Relaxed structures: Na2IrO3

A uniaxial stress strained Na2IrO3 along [010]. Positive strain is tensile. Indices refer to the conventional cell of the ordered crystal (C2/m). The atoms and the rest of the lattice relaxed, so that the only stress is the imposed one.

Na2IrO3 (C2/m), -2.4% uniaxial strain along [010], spin-polarized, relaxed in PBEsol:
{"group": "C2/m", "cell": {"a": 5.509, "b": 9.21, "c": 5.576, "beta": 109.08}, "sites": [["Ir", "4g", 0, 0.3325, 0], ["Na", "2a", 0, 0, 0], ["Na", "2d", 0, 0.5, 0.5], ["Na", "4h", 0, 0.1595, 0.5], ["O", "4i", 0.2063, 0.5, 0.2086], ["O", "8j", 0.2452, 0.3159, 0.796]]}

Na2IrO3 (C2/m), -1.2% uniaxial strain along [010], spin-polarized, relaxed in PBEsol:
{"group": "C2/m", "cell": {"a": 5.488, "b": 9.323, "c": 5.566, "beta": 109.32}, "sites": [["Ir", "4g", 0, 0.3327, 0], ["Na", "2a", 0, 0, 0], ["Na", "2d", 0, 0.5, 0.5], ["Na", "4h", 0, 0.1597, 0.5], ["O", "4i", 0.2045, 0.5, 0.2073], ["O", "8j", 0.2457, 0.3156, 0.7962]]}

Na2IrO3 (C2/m), +1.2% uniaxial strain along [010], spin-polarized, relaxed in PBEsol:
{"group": "C2/m", "cell": {"a": 5.441, "b": 9.55, "c": 5.547, "beta": 109.73}, "sites": [["Ir", "4g", 0, 0.3336, 0], ["Na", "2a", 0, 0, 0], ["Na", "2d", 0, 0.5, 0.5], ["Na", "4h", 0, 0.1603, 0.5], ["O", "4i", 0.2015, 0.5, 0.2053], ["O", "8j", 0.2473, 0.3151, 0.7971]]}

Na2IrO3 (C2/m), +2.4% uniaxial strain along [010], spin-polarized, relaxed in PBEsol:
{"group": "C2/m", "cell": {"a": 5.417, "b": 9.663, "c": 5.539, "beta": 109.91}, "sites": [["Ir", "4g", 0, 0.3342, 0], ["Na", "2a", 0, 0, 0], ["Na", "2d", 0, 0.5, 0.5], ["Na", "4h", 0, 0.1606, 0.5], ["O", "4i", 0.2003, 0.5, 0.2047], ["O", "8j", 0.2483, 0.3148, 0.7977]]}

Na2IrO3 (C2/m), +2.4% uniaxial strain along [010], other dimensions held, spin-polarized, relaxed in PBEsol:
{"group": "C2/m", "cell": {"a": 5.465, "b": 9.663, "c": 5.557, "beta": 109.53}, "sites": [["Ir", "4g", 0, 0.3339, 0], ["Na", "2a", 0, 0, 0], ["Na", "2d", 0, 0.5, 0.5], ["Na", "4h", 0, 0.1614, 0.5], ["O", "4i", 0.1984, 0.5, 0.203], ["O", "8j", 0.2487, 0.3142, 0.7991]]}
